Relaxed structures: Hf3S3Se2Te

In Hf3S3Se2Te, a fraction x of the Hf atoms was replaced by Re. Every composition used one cell of 9 atoms with 3 of these sites, and the atoms and the lattice relaxed.

Hf3S3Se2Te (Cm), relaxed in r2SCAN+rVV10 (VASP):
{"group": "Cm", "cell": {"a": 18.759, "b": 3.625, "c": 6.921, "beta": 108.55}, "sites": [["Hf", "2a", 0.0036, 0, 0.0114], ["Hf", "2a", 0.1623, 0.5, 0.9909], ["Hf", "2a", 0.3364, 0, 0.0243], ["S", "2a", 0.0814, 0, 0.7634], ["S", "2a", 0.14, 0, 0.2335], ["S", "2a", 0.3006, 0.5, 0.2286], ["Se", "2a", 0.4195, 0, 0.7611], ["Se", "2a", 0.4764, 0, 0.2699], ["Te", "2a", 0.2456, 0.5, 0.7109]]}

Hf2ReS3Se2Te (Cm), relaxed in rev-vdW-DF2 (VASP):
{"group": "Cm", "cell": {"a": 18.144, "b": 3.376, "c": 6.898, "beta": 106.94}, "sites": [["Hf", "2a", 0.1556, 0.5, 0.9768], ["Hf", "2a", 0.3432, 0, 0.9993], ["Re", "2a", 0.4953, 0.5, 0.9903], ["S", "2a", 0.2008, 0, 0.7703], ["S", "2a", 0.3666, 0.5, 0.7558], ["S", "2a", 0.4242, 0.5, 0.2379], ["Se", "2a", 0.0159, 0.5, 0.7311], ["Se", "2a", 0.0754, 0.5, 0.2413], ["Te", "2a", 0.257, 0, 0.3031]]}

HfRe2S3Se2Te (Cm), relaxed in rev-vdW-DF2 (VASP):
{"group": "Cm", "cell": {"a": 17.117, "b": 3.34, "c": 6.751, "beta": 107.51}, "sites": [["Hf", "2a", 0.0033, 0, 0.0132], ["Re", "2a", 0.1697, 0.5, 0.003], ["Re", "2a", 0.3298, 0, 0.0056], ["S", "2a", 0.0864, 0, 0.7658], ["S", "2a", 0.1479, 0, 0.2453], ["S", "2a", 0.3047, 0.5, 0.233], ["Se", "2a", 0.4106, 0, 0.7385], ["Se", "2a", 0.4709, 0, 0.2824], ["Te", "2a", 0.2426, 0.5, 0.7072]]}

Re3S3Se2Te (Cm), unstable to distortion according to a learned potential, relaxed in r2SCAN+rVV10 (VASP):
{"group": "Cm", "cell": {"a": 17.364, "b": 3.228, "c": 6.702, "beta": 105.13}, "sites": [["Re", "2a", 0.0092, 0, 0.009], ["Re", "2a", 0.147, 0.5, 0.0038], ["Re", "2a", 0.3494, 0, 0.011], ["S", "2a", 0.0836, 0, 0.7539], ["S", "2a", 0.1374, 0, 0.2567], ["S", "2a", 0.2902, 0.5, 0.1966], ["Se", "2a", 0.4253, 0, 0.7491], ["Se", "2a", 0.4783, 0, 0.2712], ["Te", "2a", 0.2455, 0.5, 0.7427]]}
